Computed properties of NbNi3Al4 (Pm)

NbNi3Al4 was modelled from TiAl (Pnma) by replacing 25% of the Ti by Nb in an ordered pattern, then replacing Ti by Ni.

The geometry is from r2SCAN (500 eV cutoff) under symmetry constraints. Values from the hybrid HSE06, PBEsol and the hybrid HSE12+SOC follow a separate relaxation.

Computing times, on virtual CPUs of a shared AMD EPYC server
Method | k-points | One run
r2SCAN | 7×8×6 | 90 s on 1 CPU
PBEsol | 7×8×6 | 65 s on 1 CPU
r2SCAN+rVV10 | 7×8×6 | 69 s on 1 CPU
HSE06 | 6×7×5 | 2.4 min on 2 CPUs
HSE12+SOC | 6×7×5 | 3.1 min on 16 CPUs
One run is the wall time to compute the 8-atom cell from scratch, at fixed geometry with those k-points, plus any analysis of its bands, orbitals and charges, which differs between methods.

The cell's proportions changed by 30% as it relaxed. The properties listed below are for a state with no moment on Ni. HSE06 tends to make a metal's bands too wide and its moments too large, so a GGA is often nearer to measurement. HSE12+SOC tends to make a metal's bands too wide and its moments too large, so a GGA is often nearer to measurement. HSE12 is a refit of the screened hybrid HSE06, with more exact exchange. The density of states is a broadened average over interpolated bands, and can be 20% or more from the value at the Fermi level itself.

The crystal is monoclinic (Pm). Its primitive cell in extended XYZ format, in Å:
8
Lattice="5.3254 0 0.708 0 3.9298 0 0.7446 0 5.1912" pbc="T T T"
Al 3.463 0.982 0.771
Al 2.466 2.947 4.986
Al 5.353 2.947 4.279
Al 0.965 0.982 1.796
Nb 3.648 0.982 3.357
Ni 2.373 2.947 2.226
Ni 4.924 2.947 1.781
Ni 1.089 0.982 4.4

Property | Method and value
Formation energy (eV/atom) | r2SCAN gives −0.434, HSE06 gives −0.461, PBEsol gives −0.431
Volume per atom (Å³) | r2SCAN gives 13.32, HSE06 gives 13.35, PBEsol gives 13.28, HSE12+SOC gives 13.23
Bulk modulus (GPa) | PBEsol gives 149
Density of states at E_F (states/eV per atom) | r2SCAN gives 0.68, HSE06 gives 0.42, PBEsol gives 0.72, HSE12+SOC gives 0.30
Shear modulus (GPa) | PBEsol gives 54
Debye temperature from elasticity (K) | PBEsol gives 428
Highest phonon at Γ (cm⁻¹) | r2SCAN gives 421, HSE06 gives 424, PBEsol gives 416

It has no band gap in r2SCAN, and the states at the Fermi level are mainly Ni d and Nb d. It has none in HSE06 or HSE12+SOC either.

At 0 K, r2SCAN finds no imaginary vibration at the zone centre.